Relaxed structures: BaCaNH

A uniaxial stress strained BaCaNH along [0001]. Positive strain is tensile. Indices refer to the conventional cell of the ordered crystal (P63mc). The atoms and the rest of the lattice relaxed, so that the only stress is the imposed one.

BaCaNH (P63mc), relaxed in TM (VASP):
{"group": "P6_3mc", "cell": {"a": 4.294, "c": 9.576}, "sites": [["Ba", "2b", "1/3", "2/3", 0.9898], ["Ca", "2a", 0, 0, 0.2226], ["H", "2a", 0, 0, 0.4671], ["N", "2b", "1/3", "2/3", 0.7034]]}

BaCaNH (P63mc), -1.2% uniaxial strain along [0001], relaxed in HSE06 (VASP) (doubtful: two programs disagree under PBEsol):
{"group": "P6_3mc", "cell": {"a": 4.302, "c": 9.566}, "sites": [["Ba", "2b", "1/3", "2/3", 0.9882], ["Ca", "2a", 0, 0, 0.2219], ["H", "2a", 0, 0, 0.4661], ["N", "2b", "1/3", "2/3", 0.7067]]}

BaCaNH (P63mc), -1.2% uniaxial strain along [0001], relaxed in PBEsol (VASP) (doubtful: two programs disagree under PBEsol):
{"group": "P6_3mc", "cell": {"a": 4.267, "c": 9.424}, "sites": [["Ba", "2b", "1/3", "2/3", 0.9888], ["Ca", "2a", 0, 0, 0.2215], ["H", "2a", 0, 0, 0.4675], ["N", "2b", "1/3", "2/3", 0.7051]]}

BaCaNH (P63mc), -1.2% uniaxial strain along [0001], relaxed in r2SCAN (VASP) (doubtful: two programs disagree under PBEsol):
{"group": "P6_3mc", "cell": {"a": 4.311, "c": 9.54}, "sites": [["Ba", "2b", "1/3", "2/3", 0.9896], ["Ca", "2a", 0, 0, 0.2217], ["H", "2a", 0, 0, 0.466], ["N", "2b", "1/3", "2/3", 0.7056]]}

BaCaNH (P63mc), +1.2% uniaxial strain along [0001], relaxed in HSE06 (VASP) (doubtful: two programs disagree under PBEsol):
{"group": "P6_3mc", "cell": {"a": 4.285, "c": 9.798}, "sites": [["Ba", "2b", "1/3", "2/3", 0.9866], ["Ca", "2a", 0, 0, 0.2224], ["H", "2a", 0, 0, 0.4649], ["N", "2b", "1/3", "2/3", 0.709]]}

BaCaNH (P63mc), +1.2% uniaxial strain along [0001], relaxed in PBEsol (VASP) (doubtful: two programs disagree under PBEsol):
{"group": "P6_3mc", "cell": {"a": 4.25, "c": 9.653}, "sites": [["Ba", "2b", "1/3", "2/3", 0.987], ["Ca", "2a", 0, 0, 0.2218], ["H", "2a", 0, 0, 0.4667], ["N", "2b", "1/3", "2/3", 0.7073]]}

BaCaNH (P63mc), +1.2% uniaxial strain along [0001], relaxed in r2SCAN (VASP) (doubtful: two programs disagree under PBEsol):
{"group": "P6_3mc", "cell": {"a": 4.293, "c": 9.772}, "sites": [["Ba", "2b", "1/3", "2/3", 0.9884], ["Ca", "2a", 0, 0, 0.2225], ["H", "2a", 0, 0, 0.465], ["N", "2b", "1/3", "2/3", 0.7071]]}

BaCaNH (P63mc), +2.4% uniaxial strain along [0001], relaxed in HSE06 (VASP) (doubtful: two programs disagree under PBEsol):
{"group": "P6_3mc", "cell": {"a": 4.278, "c": 9.914}, "sites": [["Ba", "2b", "1/3", "2/3", 0.9857], ["Ca", "2a", 0, 0, 0.2227], ["H", "2a", 0, 0, 0.4642], ["N", "2b", "1/3", "2/3", 0.7102]]}

BaCaNH (P63mc), +2.4% uniaxial strain along [0001], relaxed in PBEsol (VASP) (doubtful: two programs disagree under PBEsol):
{"group": "P6_3mc", "cell": {"a": 4.242, "c": 9.768}, "sites": [["Ba", "2b", "1/3", "2/3", 0.9862], ["Ca", "2a", 0, 0, 0.2221], ["H", "2a", 0, 0, 0.4662], ["N", "2b", "1/3", "2/3", 0.7084]]}

BaCaNH (P63mc), +2.4% uniaxial strain along [0001], relaxed in r2SCAN (VASP) (doubtful: two programs disagree under PBEsol):
{"group": "P6_3mc", "cell": {"a": 4.284, "c": 9.888}, "sites": [["Ba", "2b", "1/3", "2/3", 0.988], ["Ca", "2a", 0, 0, 0.2231], ["H", "2a", 0, 0, 0.4642], ["N", "2b", "1/3", "2/3", 0.7077]]}

BaCaNH (P63mc), +2.4% uniaxial strain along [0001], other dimensions held, relaxed in HSE06 (VASP) (doubtful: two programs disagree under PBEsol):
{"group": "P6_3mc", "cell": {"a": 4.295, "c": 9.914}, "sites": [["Ba", "2b", "1/3", "2/3", 0.9847], ["Ca", "2a", 0, 0, 0.2221], ["H", "2a", 0, 0, 0.4646], ["N", "2b", "1/3", "2/3", 0.7115]]}

BaCaNH (P63mc), +2.4% uniaxial strain along [0001], other dimensions held, relaxed in PBEsol (VASP) (doubtful: two programs disagree under PBEsol):
{"group": "P6_3mc", "cell": {"a": 4.259, "c": 9.768}, "sites": [["Ba", "2b", "1/3", "2/3", 0.9856], ["Ca", "2a", 0, 0, 0.2217], ["H", "2a", 0, 0, 0.4663], ["N", "2b", "1/3", "2/3", 0.7093]]}

BaCaNH (P63mc), +2.4% uniaxial strain along [0001], other dimensions held, relaxed in r2SCAN (VASP) (doubtful: two programs disagree under PBEsol):
{"group": "P6_3mc", "cell": {"a": 4.302, "c": 9.888}, "sites": [["Ba", "2b", "1/3", "2/3", 0.9873], ["Ca", "2a", 0, 0, 0.2226], ["H", "2a", 0, 0, 0.4645], ["N", "2b", "1/3", "2/3", 0.7085]]}

BaCaNH (P63mc), +2.4% uniaxial strain along [0001], other dimensions held, relaxed in TM (VASP):
{"group": "P6_3mc", "cell": {"a": 4.294, "c": 9.805}, "sites": [["Ba", "2b", "1/3", "2/3", 0.9886], ["Ca", "2a", 0, 0, 0.2232], ["H", "2a", 0, 0, 0.4663], ["N", "2b", "1/3", "2/3", 0.7048]]}
